Relaxed structures: MoAs2

Biaxial strain was applied to MoAs2 in the (001) plane. Positive strain is tensile. The atoms and the rest of the lattice relaxed, so that the only stress is the imposed one.

MoAs2 (Cmc21), relaxed in r2SCAN-L (VASP):
{"group": "Cmc2_1", "cell": {"a": 3.293, "b": 11.818, "c": 5.354}, "sites": [["As", "4a", 0, 0.2965, 0.292], ["As", "4a", 0, 0.4342, 0.6258], ["Mo", "4a", 0, 0.0945, 0.4988]]}

MoAs2 (Cmc21), -2% biaxial strain in the (001) plane, relaxed in r2SCAN (VASP):
{"group": "Cmc2_1", "cell": {"a": 3.211, "b": 11.533, "c": 5.403}, "sites": [["As", "4a", 0, 0.2965, 0.2925], ["As", "4a", 0, 0.4333, 0.6267], ["Mo", "4a", 0, 0.0948, 0.4975]]}

MoAs2 (Cmc21), -2% biaxial strain in the (001) plane, relaxed in PBEsol (GPAW):
{"group": "Cmc2_1", "cell": {"a": 3.169, "b": 11.485, "c": 5.376}, "sites": [["As", "4a", 0, 0.2942, 0.7091], ["As", "4a", 0, 0.4326, 0.3728], ["Mo", "4a", 0, 0.0949, 0.5015]]}

MoAs2 (Cmc21), -2% biaxial strain in the (001) plane, relaxed in r2SCAN-L (VASP):
{"group": "Cmc2_1", "cell": {"a": 3.227, "b": 11.582, "c": 5.436}, "sites": [["As", "4a", 0, 0.2968, 0.7077], ["As", "4a", 0, 0.4335, 0.3732], ["Mo", "4a", 0, 0.0948, 0.5025]]}

MoAs2 (Cmc21), -1% biaxial strain in the (001) plane, relaxed in r2SCAN (VASP):
{"group": "Cmc2_1", "cell": {"a": 3.243, "b": 11.651, "c": 5.361}, "sites": [["As", "4a", 0, 0.2963, 0.2924], ["As", "4a", 0, 0.4337, 0.6261], ["Mo", "4a", 0, 0.0947, 0.4981]]}

MoAs2 (Cmc21), -1% biaxial strain in the (001) plane, relaxed in PBEsol (GPAW):
{"group": "Cmc2_1", "cell": {"a": 3.201, "b": 11.602, "c": 5.329}, "sites": [["As", "4a", 0, 0.2938, 0.2908], ["As", "4a", 0, 0.433, 0.6264], ["Mo", "4a", 0, 0.0947, 0.4994]]}

MoAs2 (Cmc21), -1% biaxial strain in the (001) plane, relaxed in r2SCAN-L (VASP):
{"group": "Cmc2_1", "cell": {"a": 3.259, "b": 11.7, "c": 5.394}, "sites": [["As", "4a", 0, 0.2966, 0.2922], ["As", "4a", 0, 0.4339, 0.6262], ["Mo", "4a", 0, 0.0946, 0.4981]]}

MoAs2 (Cmc21), +1% biaxial strain in the (001) plane, relaxed in r2SCAN (VASP):
{"group": "Cmc2_1", "cell": {"a": 3.309, "b": 11.886, "c": 5.283}, "sites": [["As", "4a", 0, 0.2961, 0.708], ["As", "4a", 0, 0.4344, 0.3748], ["Mo", "4a", 0, 0.0943, 0.5006]]}

MoAs2 (Cmc21), +1% biaxial strain in the (001) plane, relaxed in PBEsol (GPAW):
{"group": "Cmc2_1", "cell": {"a": 3.266, "b": 11.836, "c": 5.242}, "sites": [["As", "4a", 0, 0.2932, 0.7097], ["As", "4a", 0, 0.4338, 0.3748], ["Mo", "4a", 0, 0.0944, 0.4989]]}

MoAs2 (Cmc21), +1% biaxial strain in the (001) plane, relaxed in r2SCAN-L (VASP):
{"group": "Cmc2_1", "cell": {"a": 3.325, "b": 11.936, "c": 5.315}, "sites": [["As", "4a", 0, 0.2965, 0.7083], ["As", "4a", 0, 0.4345, 0.3745], ["Mo", "4a", 0, 0.0943, 0.5006]]}

MoAs2 (Cmc21), +2% biaxial strain in the (001) plane, relaxed in r2SCAN (VASP):
{"group": "Cmc2_1", "cell": {"a": 3.342, "b": 12.004, "c": 5.248}, "sites": [["As", "4a", 0, 0.2962, 0.2916], ["As", "4a", 0, 0.4347, 0.6249], ["Mo", "4a", 0, 0.0941, 0.5]]}

MoAs2 (Cmc21), +2% biaxial strain in the (001) plane, relaxed in PBEsol (GPAW):
{"group": "Cmc2_1", "cell": {"a": 3.298, "b": 11.954, "c": 5.201}, "sites": [["As", "4a", 0, 0.2931, 0.29], ["As", "4a", 0, 0.4341, 0.6247], ["Mo", "4a", 0, 0.0943, 0.5019]]}

MoAs2 (Cmc21), +2% biaxial strain in the (001) plane, relaxed in r2SCAN-L (VASP):
{"group": "Cmc2_1", "cell": {"a": 3.358, "b": 12.055, "c": 5.279}, "sites": [["As", "4a", 0, 0.2965, 0.2913], ["As", "4a", 0, 0.4348, 0.6253], ["Mo", "4a", 0, 0.094, 0.5001]]}

MoAs2 (Cmc21), +2% biaxial strain in the (001) plane, other dimensions held, relaxed in r2SCAN (VASP):
{"group": "Cmc2_1", "cell": {"a": 3.342, "b": 12.004, "c": 5.321}, "sites": [["As", "4a", 0, 0.2972, 0.292], ["As", "4a", 0, 0.4351, 0.6255], ["Mo", "4a", 0, 0.0943, 0.4991]]}

MoAs2 (Cmc21), +2% biaxial strain in the (001) plane, other dimensions held, relaxed in PBEsol (GPAW):
{"group": "Cmc2_1", "cell": {"a": 3.298, "b": 11.954, "c": 5.284}, "sites": [["As", "4a", 0, 0.2942, 0.2906], ["As", "4a", 0, 0.4345, 0.6255], ["Mo", "4a", 0, 0.0946, 0.5005]]}

MoAs2 (Cmc21), +2% biaxial strain in the (001) plane, other dimensions held, relaxed in r2SCAN-L (VASP):
{"group": "Cmc2_1", "cell": {"a": 3.358, "b": 12.055, "c": 5.354}, "sites": [["As", "4a", 0, 0.2975, 0.2917], ["As", "4a", 0, 0.4352, 0.6257], ["Mo", "4a", 0, 0.0943, 0.4992]]}
